Crystal record: Zn2GaAl2 (P2/m)

This crystal was modelled from Mg2GaAl2 (P2/m) by replacing Mg by Zn.

Method
r2SCAN: meta-GGA DFT (our DFT code), gave the structure
PBEsol: plane-wave DFT (our DFT code), relaxed for itself

Computing times, on virtual CPUs of a shared AMD EPYC server
Method | k-points | One run
r2SCAN (our DFT code) | 9×13×6 | 59 s on 1 CPU
PBEsol (our DFT code) | 9×13×6 | 38 s on 1 CPU
r2SCAN+rVV10 (VASP) | 9×13×6 | not given
HSE06 (our DFT code) | 7×11×5 | 71 s on 2 CPUs
One run is the wall time to compute the 5-atom cell from scratch, at fixed geometry with those k-points, plus any analysis of its bands, orbitals and charges, which differs between methods.

The cell's proportions changed by 34% as it relaxed. To within 0.02 Å, the relaxed crystal has the higher symmetry Cmmm. A machine-learned potential finds that this structure, once disturbed, distorts and gains at least 62 meV per atom. In a test of crystals so near a higher symmetry, about one in twenty had stopped over 1 meV per atom short of its minimum. The plasma energy is the unscreened one, from the bands' slopes on the Fermi surface, which was sampled on a fine grid of its own, and not on the k-mesh. It is not the plasmon's energy, which is shifted by transitions between bands. Among metals that have been measured, Drude fits to optical data mostly come within 10% of such values for simple and noble metals. They are up to about 40% lower for transition metals and their compounds, and lower still for strongly correlated ones. The mean over directions is a root mean square. The product ρλ of resistivity and mean free path follows from the Fermi surface alone, which was sampled on a fine grid of its own, and not on the k-mesh. It assumes one mean free path λ for all electrons, and gives neither ρ nor λ by itself. The smaller it is, the less resistivity a thin film's or wire's surfaces add. As a guide to real films it is rough: among metals that have been measured, fits to resistivity against thickness match it for some, and are larger for most, at times tenfold. The mean over directions is a harmonic one.

Properties
Formation energy (eV/atom): r2SCAN gives 0.149, PBEsol gives 0.103
Volume per atom (Å³): r2SCAN gives 16.54, PBEsol gives 16.43
Drude plasma energy (mean over directions), in eV: r2SCAN gives 10.14, PBEsol gives 10.16
Resistivity times mean free path, ρλ (mean over directions), in 10⁻¹⁶ Ω m²: r2SCAN gives 6.95, PBEsol gives 6.84

It has no band gap in r2SCAN, and the states at the Fermi level are mainly Al p and Ga p. It has none in HSE06 either. mBEEF in the program VASP has no result, as its relaxation didn't settle in 14 steps.

Stability
At 0 K, PBEsol finds it unstable, with imaginary vibration at the zone centre (down to 35i cm⁻¹). In r2SCAN it is unstable against its elements.

Structure
The crystal is monoclinic (P2/m). Its primitive cell in fractional coordinates:
a, b, c = 3.847, 2.756, 8.035 Å; α, β, γ = 90°, 103.83°, 90°
Zn 0.4046 0 0.8088
Zn 0.5954 0 0.1912
Al 0.1846 0.5 0.3698
Al 0.8154 0.5 0.6302
Ga 0 0.5 0